Trigonal Sb2CuCS2 from first principles

This crystal was derived from Nb2CuCS2 (P3m1) by replacing Nb by Sb.

How was it computed?
Structure relaxed by r2SCAN in our DFT code. Also run on that structure: RPA@r2SCAN (VASP). Relaxed separately: the hybrid HSE06 (our DFT code) and PBEsol (our DFT code).

Computing times, on virtual CPUs of a shared AMD EPYC server
Method | k-points | One run
r2SCAN (our DFT code) | 12×12×4 | 60 s on 1 CPU
r2SCAN (VASP) | 12×12×4 | not given
PBEsol (our DFT code) | 12×12×4 | 40 s on 1 CPU
HSE06 (our DFT code) | 10×10×3 | 54 s on 4 CPUs
RPA@r2SCAN (VASP) | n/a | not given
PBEsol+DMFT (w2dynamics) | 14×14×4 | not given
One run is the wall time to compute the 6-atom cell from scratch, at fixed geometry with those k-points, plus any analysis of its bands, orbitals and charges, which differs between methods. The RPA's time for a cell covers about twenty starts of its program, on the primitive cell and several k-meshes, which count as one run. DMFT's k-points and times are for primitive cells, which can have fewer atoms, and one run covers its bands and all the iterations of its loop.

The formation energy's elemental references include diamond-cubic C and the S8 molecule. The RPA's numerical error is about 5 meV per atom in a crystal with a clear gap and 15 in one without, or at times three times that, so it doesn't resolve smaller differences. HSE06 tends to make a metal's bands too wide and its moments too large, so a GGA is often nearer to measurement. The density of states is a broadened average over interpolated bands, and can be 20% or more from the value at the Fermi level itself.

Where are the atoms?
Trigonal, P3m1 (No. 156), with a = 3.608 Å, c = 10.347 Å
C 1c (2/3, 1/3, 0.4503)
S 1a (0, 0, 0.7733), 1b (1/3, 2/3, 0.0715)
Cu 1a (0, 0, 0.0017)
Sb 1a (0, 0, 0.3441), 1b (1/3, 2/3, 0.6189)

What does the calculation predict?
Formation energy (eV/atom): r2SCAN gives 0.390, HSE06 gives 0.495, PBEsol gives 0.370, RPA@r2SCAN gives 0.368
Volume per atom (Å³): r2SCAN gives 19.45, HSE06 gives 18.99, PBEsol gives 18.32
Density of states at E_F (states/eV per atom): r2SCAN gives 0.30, HSE06 gives 0.30, PBEsol gives 0.42
Highest phonon at Γ (cm⁻¹): HSE06 gives 374, PBEsol gives 352

It has no band gap in r2SCAN, and the states at the Fermi level are mainly S p and Cu d. It has none in HSE06 either. Dynamical mean-field theory (PBEsol+DMFT in w2dynamics; U = 9.4 eV and J = 0.98 eV on Cu d; a static U of 3 eV on S p and 2 eV on Sb p) describes the paramagnet at 600 K. Such results depend on U and J, and some true Mott insulators stay metals. The paramagnet is a Fermi liquid. It has a mass enhancement of 1.0 and no large unscreened d moment.

What is known of its stability?
At 0 K, r2SCAN finds a vibration that is very soft or unstable. In r2SCAN it is unstable against its elements.